Relaxed structures: Ti2CAs

In Ti2CAs, one Ti atom in 14 was replaced by V, Mn or Nb. All runs used one cell of 28 atoms, in which the atoms and the lattice relaxed.

Ti2CAs (R-3m), relaxed in r2SCAN+rVV10:
{"group": "R-3m", "cell": {"a": 3.232, "c": 17.654}, "sites": [["As", "3b", 0, 0, 0.5], ["C", "3a", 0, 0, 0], ["Ti", "6c", 0, 0, 0.2694]]}

V substituting for Ti in Ti2CAs (R-3m), 1 in 14, relaxed in r2SCAN:
{"group": "R3", "cell": {"a": 8.542, "c": 17.666}, "sites": [["As", "3a", 0, 0, 0.0713], ["As", "9b", 0.0454, 0.2373, 0.7386], ["As", "9b", 0.1543, 0.7105, 0.0694], ["C", "3a", 0, 0, 0.5733], ["C", "9b", 0.047, 0.2361, 0.2377], ["C", "9b", 0.1426, 0.714, 0.572], ["Ti", "3a", 0, 0, 0.8418], ["Ti", "9b", 0.0448, 0.2393, 0.5097], ["Ti", "9b", 0.0505, 0.2405, 0.9696], ["Ti", "9b", 0.1409, 0.7149, 0.3028], ["Ti", "9b", 0.1434, 0.7151, 0.8401], ["V", "3a", 0, 0, 0.2938]]}

V substituting for Ti in Ti2CAs (R-3m), 1 in 14, relaxed in PBEsol:
{"group": "R3", "cell": {"a": 8.373, "c": 17.978}, "sites": [["As", "3a", 0, 0, 0.6431], ["As", "9b", 0.044, 0.2378, 0.3099], ["As", "9b", 0.1589, 0.7111, 0.6409], ["C", "3a", 0, 0, 0.145], ["C", "9b", 0.0471, 0.2357, 0.8094], ["C", "9b", 0.1426, 0.7136, 0.1434], ["Ti", "3a", 0, 0, 0.4147], ["Ti", "9b", 0.0462, 0.2388, 0.0832], ["Ti", "9b", 0.048, 0.2388, 0.5387], ["Ti", "9b", 0.1411, 0.7153, 0.8724], ["Ti", "9b", 0.1435, 0.7158, 0.4135], ["V", "3a", 0, 0, 0.8635]]}

V substituting for Ti in Ti2CAs (R-3m), 1 in 14, relaxed in r2SCAN+rVV10:
{"group": "R3", "cell": {"a": 8.52, "c": 17.636}, "sites": [["As", "3a", 0, 0, 0.3573], ["As", "9b", 0.044, 0.8211, 0.0258], ["As", "9b", 0.1416, 0.4291, 0.3567], ["C", "3a", 0, 0, 0.8553], ["C", "9b", 0.0473, 0.8093, 0.5232], ["C", "9b", 0.1443, 0.4307, 0.8575], ["Ti", "3a", 0, 0, 0.5868], ["Ti", "9b", 0.0482, 0.8098, 0.2552], ["Ti", "9b", 0.0483, 0.8076, 0.7924], ["Ti", "9b", 0.1389, 0.4274, 0.5855], ["Ti", "9b", 0.1433, 0.4261, 0.1256], ["V", "3a", 0, 0, 0.1347]]}

Mn substituting for Ti in Ti2CAs (R-3m), 1 in 14, relaxed in r2SCAN:
{"group": "R3", "cell": {"a": 8.516, "c": 17.654}, "sites": [["As", "3a", 0, 0, 0.6435], ["As", "9b", 0.0467, 0.2381, 0.3103], ["As", "9b", 0.1616, 0.709, 0.639], ["C", "3a", 0, 0, 0.1453], ["C", "9b", 0.0472, 0.2367, 0.8091], ["C", "9b", 0.1413, 0.7134, 0.1439], ["Mn", "3a", 0, 0, 0.8601], ["Ti", "3a", 0, 0, 0.4138], ["Ti", "9b", 0.0454, 0.2398, 0.0815], ["Ti", "9b", 0.0493, 0.2401, 0.5413], ["Ti", "9b", 0.1406, 0.7152, 0.8743], ["Ti", "9b", 0.147, 0.7167, 0.413]]}

Mn substituting for Ti in Ti2CAs (R-3m), 1 in 14, relaxed in PBEsol:
{"group": "R3", "cell": {"a": 8.356, "c": 17.92}, "sites": [["As", "3a", 0, 0, 0.3564], ["As", "9b", 0.0432, 0.8298, 0.027], ["As", "9b", 0.1407, 0.4279, 0.3567], ["C", "3a", 0, 0, 0.8546], ["C", "9b", 0.0467, 0.8084, 0.523], ["C", "9b", 0.1454, 0.4317, 0.8569], ["Mn", "3a", 0, 0, 0.1411], ["Ti", "3a", 0, 0, 0.5853], ["Ti", "9b", 0.0492, 0.8076, 0.7939], ["Ti", "9b", 0.0503, 0.8122, 0.2523], ["Ti", "9b", 0.1398, 0.4277, 0.5837], ["Ti", "9b", 0.142, 0.4276, 0.1275]]}

Mn substituting for Ti in Ti2CAs (R-3m), 1 in 14, relaxed in r2SCAN+rVV10:
{"group": "R3", "cell": {"a": 8.495, "c": 17.621}, "sites": [["As", "3a", 0, 0, 0.6435], ["As", "9b", 0.0466, 0.2379, 0.3102], ["As", "9b", 0.1612, 0.7085, 0.6391], ["C", "3a", 0, 0, 0.1453], ["C", "9b", 0.047, 0.2365, 0.8091], ["C", "9b", 0.1414, 0.7135, 0.1439], ["Mn", "3a", 0, 0, 0.8604], ["Ti", "3a", 0, 0, 0.4138], ["Ti", "9b", 0.0452, 0.2398, 0.0814], ["Ti", "9b", 0.0495, 0.2402, 0.5414], ["Ti", "9b", 0.1406, 0.7152, 0.8744], ["Ti", "9b", 0.1465, 0.7164, 0.4128]]}

Nb substituting for Ti in Ti2CAs (R-3m), 1 in 14, relaxed in r2SCAN:
{"group": "R3", "cell": {"a": 8.592, "c": 17.717}, "sites": [["As", "3a", 0, 0, 0.6427], ["As", "9b", 0.0466, 0.2378, 0.3096], ["As", "9b", 0.1402, 0.7148, 0.6432], ["C", "3a", 0, 0, 0.1432], ["C", "9b", 0.0489, 0.2424, 0.8089], ["C", "9b", 0.1433, 0.7143, 0.1428], ["Nb", "3a", 0, 0, 0.8723], ["Ti", "3a", 0, 0, 0.4125], ["Ti", "9b", 0.0454, 0.2384, 0.0795], ["Ti", "9b", 0.0481, 0.2382, 0.5401], ["Ti", "9b", 0.1427, 0.7144, 0.8733], ["Ti", "9b", 0.1431, 0.7156, 0.4125]]}

Nb substituting for Ti in Ti2CAs (R-3m), 1 in 14, relaxed in PBEsol:
{"group": "R3", "cell": {"a": 8.428, "c": 17.992}, "sites": [["As", "3a", 0, 0, 0.3572], ["As", "9b", 0.0493, 0.8049, 0.0235], ["As", "9b", 0.1408, 0.4276, 0.357], ["C", "3a", 0, 0, 0.857], ["C", "9b", 0.048, 0.8101, 0.5241], ["C", "9b", 0.1403, 0.4246, 0.8576], ["Nb", "3a", 0, 0, 0.128], ["Ti", "3a", 0, 0, 0.5861], ["Ti", "9b", 0.047, 0.8094, 0.7952], ["Ti", "9b", 0.0486, 0.8096, 0.2519], ["Ti", "9b", 0.1415, 0.429, 0.5856], ["Ti", "9b", 0.1432, 0.4289, 0.1289]]}

Nb substituting for Ti in Ti2CAs (R-3m), 1 in 14, relaxed in r2SCAN+rVV10:
{"group": "R3", "cell": {"a": 8.571, "c": 17.681}, "sites": [["As", "3a", 0, 0, 0.6427], ["As", "9b", 0.0468, 0.2378, 0.3096], ["As", "9b", 0.14, 0.7148, 0.6432], ["C", "3a", 0, 0, 0.1431], ["C", "9b", 0.0489, 0.2424, 0.8088], ["C", "9b", 0.1433, 0.7143, 0.1428], ["Nb", "3a", 0, 0, 0.8725], ["Ti", "3a", 0, 0, 0.4124], ["Ti", "9b", 0.0456, 0.2384, 0.0794], ["Ti", "9b", 0.048, 0.2382, 0.5402], ["Ti", "9b", 0.1427, 0.7144, 0.8733], ["Ti", "9b", 0.1432, 0.7156, 0.4125]]}
